Relaxed structures: Mo3AlC2

Biaxial strain was applied to Mo3AlC2 in the (0001) plane. Positive strain is tensile. Indices refer to the conventional cell of the ordered crystal (P63/mmc). The atoms and the rest of the lattice relaxed, so that the only stress is the imposed one.

Mo3AlC2 (P63/mmc), relaxed in LDA (CP2K):
{"group": "P6_3/mmc", "cell": {"a": 3.021, "c": 18.254}, "sites": [["Al", "2b", 0, 0, 0.25], ["C", "4f", "1/3", "2/3", 0.5707], ["Mo", "2a", 0, 0, 0], ["Mo", "4f", "1/3", "2/3", 0.1319]]}

Mo3AlC2 (P63/mmc), -2.4% biaxial strain in the (0001) plane, relaxed in r2SCAN (our DFT code):
{"group": "P6_3/mmc", "cell": {"a": 2.976, "c": 18.919}, "sites": [["Al", "2b", 0, 0, 0.25], ["C", "4f", "1/3", "2/3", 0.5704], ["Mo", "2a", 0, 0, 0], ["Mo", "4f", "1/3", "2/3", 0.1327]]}

Mo3AlC2 (P63/mmc), -2.4% biaxial strain in the (0001) plane, relaxed in PBEsol (our DFT code):
{"group": "P6_3/mmc", "cell": {"a": 2.961, "c": 18.805}, "sites": [["Al", "2b", 0, 0, 0.25], ["C", "4f", "1/3", "2/3", 0.5703], ["Mo", "2a", 0, 0, 0], ["Mo", "4f", "1/3", "2/3", 0.1325]]}

Mo3AlC2 (P63/mmc), -1.2% biaxial strain in the (0001) plane, relaxed in r2SCAN (our DFT code):
{"group": "P6_3/mmc", "cell": {"a": 3.012, "c": 18.713}, "sites": [["Al", "2b", 0, 0, 0.25], ["C", "4f", "1/3", "2/3", 0.5704], ["Mo", "2a", 0, 0, 0], ["Mo", "4f", "1/3", "2/3", 0.1319]]}

Mo3AlC2 (P63/mmc), -1.2% biaxial strain in the (0001) plane, relaxed in PBEsol (our DFT code):
{"group": "P6_3/mmc", "cell": {"a": 2.998, "c": 18.598}, "sites": [["Al", "2b", 0, 0, 0.25], ["C", "4f", "1/3", "2/3", 0.5703], ["Mo", "2a", 0, 0, 0], ["Mo", "4f", "1/3", "2/3", 0.1317]]}

Mo3AlC2 (P63/mmc), +1.2% biaxial strain in the (0001) plane, relaxed in r2SCAN (our DFT code):
{"group": "P6_3/mmc", "cell": {"a": 3.085, "c": 18.331}, "sites": [["Al", "2b", 0, 0, 0.25], ["C", "4f", "1/3", "2/3", 0.5706], ["Mo", "2a", 0, 0, 0], ["Mo", "4f", "1/3", "2/3", 0.1307]]}

Mo3AlC2 (P63/mmc), +1.2% biaxial strain in the (0001) plane, relaxed in PBEsol (our DFT code):
{"group": "P6_3/mmc", "cell": {"a": 3.07, "c": 18.214}, "sites": [["Al", "2b", 0, 0, 0.25], ["C", "4f", "1/3", "2/3", 0.5704], ["Mo", "2a", 0, 0, 0], ["Mo", "4f", "1/3", "2/3", 0.1305]]}

Mo3AlC2 (P63/mmc), +2.4% biaxial strain in the (0001) plane, relaxed in r2SCAN (our DFT code):
{"group": "P6_3/mmc", "cell": {"a": 3.122, "c": 18.144}, "sites": [["Al", "2b", 0, 0, 0.25], ["C", "4f", "1/3", "2/3", 0.5709], ["Mo", "2a", 0, 0, 0], ["Mo", "4f", "1/3", "2/3", 0.1302]]}

Mo3AlC2 (P63/mmc), +2.4% biaxial strain in the (0001) plane, relaxed in PBEsol (our DFT code):
{"group": "P6_3/mmc", "cell": {"a": 3.107, "c": 18.023}, "sites": [["Al", "2b", 0, 0, 0.25], ["C", "4f", "1/3", "2/3", 0.5707], ["Mo", "2a", 0, 0, 0], ["Mo", "4f", "1/3", "2/3", 0.13]]}

Mo3AlC2 (P63/mmc), +2.4% biaxial strain in the (0001) plane, relaxed in LDA (CP2K):
{"group": "P6_3/mmc", "cell": {"a": 3.093, "c": 17.863}, "sites": [["Al", "2b", 0, 0, 0.25], ["C", "4f", "1/3", "2/3", 0.571], ["Mo", "2a", 0, 0, 0], ["Mo", "4f", "1/3", "2/3", 0.131]]}

Mo3AlC2 (P63/mmc), +2.4% biaxial strain in the (0001) plane, other dimensions held, relaxed in r2SCAN (our DFT code):
{"group": "P6_3/mmc", "cell": {"a": 3.122, "c": 18.514}, "sites": [["Al", "2b", 0, 0, 0.25], ["C", "4f", "1/3", "2/3", 0.5704], ["Mo", "2a", 0, 0, 0], ["Mo", "4f", "1/3", "2/3", 0.1291]]}

Mo3AlC2 (P63/mmc), +2.4% biaxial strain in the (0001) plane, other dimensions held, relaxed in PBEsol (our DFT code):
{"group": "P6_3/mmc", "cell": {"a": 3.107, "c": 18.399}, "sites": [["Al", "2b", 0, 0, 0.25], ["C", "4f", "1/3", "2/3", 0.5701], ["Mo", "2a", 0, 0, 0], ["Mo", "4f", "1/3", "2/3", 0.1289]]}
